Relaxed structures: CrAu5

In CrAu5, every Au atom was replaced by Cu or Ag. Each began in the structure of CrAu5, and the atoms and the lattice relaxed within its symmetry.

CrAu5 (Pmmm), spin-polarized, relaxed in r2SCAN (our DFT code):
{"group": "Pmmm", "cell": {"a": 4.036, "b": 4.155, "c": 12.303}, "sites": [["Au", "1d", 0.5, 0, 0.5], ["Au", "1f", 0.5, 0.5, 0], ["Au", "2q", 0, 0, 0.3368], ["Au", "2r", 0, 0.5, 0.1634], ["Au", "2s", 0.5, 0, 0.1638], ["Au", "2t", 0.5, 0.5, 0.3363], ["Cr", "1a", 0, 0, 0], ["Cr", "1g", 0, 0.5, 0.5]]}

CrAu5 (started in Pmmm), spin-polarized, relaxed in PBEsol (our DFT code) (doubtful: it relaxed to a cell whose proportions differ from the given one's by over 8%):
{"group": "Cmmm", "cell": {"a": 4.096, "b": 12.163, "c": 4.001}, "sites": [["Au", "2c", 0, 0.5, 0.5], ["Au", "4i", 0, 0.3368, 0], ["Au", "4j", 0, 0.1635, 0.5], ["Cr", "2a", 0, 0, 0]]}

CrAu5 (started in Pmmm), spin-polarized, relaxed in r2SCAN+rVV10 (our DFT code):
{"group": "Cmmm", "cell": {"a": 4.127, "b": 12.24, "c": 4.014}, "sites": [["Au", "2c", 0, 0.5, 0.5], ["Au", "4i", 0, 0.3366, 0], ["Au", "4j", 0, 0.1638, 0.5], ["Cr", "2a", 0, 0, 0]]}

CrAu5 (started in Pmmm), spin-polarized, relaxed in MS0 (VASP):
{"group": "Cmmm", "cell": {"a": 4.06, "b": 12.279, "c": 3.963}, "sites": [["Au", "2c", 0, 0.5, 0.5], ["Au", "4i", 0, 0.3366, 0], ["Au", "4j", 0, 0.164, 0.5], ["Cr", "2a", 0, 0, 0]]}

CrAu5 (started in Pmmm), spin-polarized, relaxed in HSE06 (our DFT code):
{"group": "Cmmm", "cell": {"a": 4.159, "b": 12.319, "c": 4.054}, "sites": [["Au", "2c", 0, 0.5, 0.5], ["Au", "4i", 0, 0.336, 0], ["Au", "4j", 0, 0.1649, 0.5], ["Cr", "2a", 0, 0, 0]]}

CrAg5 (Cmmm), spin-polarized, relaxed in r2SCAN+rVV10 (our DFT code):
{"group": "Cmmm", "cell": {"a": 4.104, "b": 12.198, "c": 4.032}, "sites": [["Ag", "2c", 0, 0.5, 0.5], ["Ag", "4i", 0, 0.3344, 0], ["Ag", "4j", 0, 0.1659, 0.5], ["Cr", "2a", 0, 0, 0]]}

CrAg5 (Cmmm), spin-polarized, relaxed in MS0 (VASP):
{"group": "Cmmm", "cell": {"a": 4.098, "b": 12.186, "c": 4.028}, "sites": [["Ag", "2c", 0, 0.5, 0.5], ["Ag", "4i", 0, 0.3345, 0], ["Ag", "4j", 0, 0.166, 0.5], ["Cr", "2a", 0, 0, 0]]}

CrAg5 (Cmmm), spin-polarized, relaxed in HSE06 (our DFT code):
{"group": "Cmmm", "cell": {"a": 4.162, "b": 12.405, "c": 4.107}, "sites": [["Ag", "2c", 0, 0.5, 0.5], ["Ag", "4i", 0, 0.334, 0], ["Ag", "4j", 0, 0.1663, 0.5], ["Cr", "2a", 0, 0, 0]]}
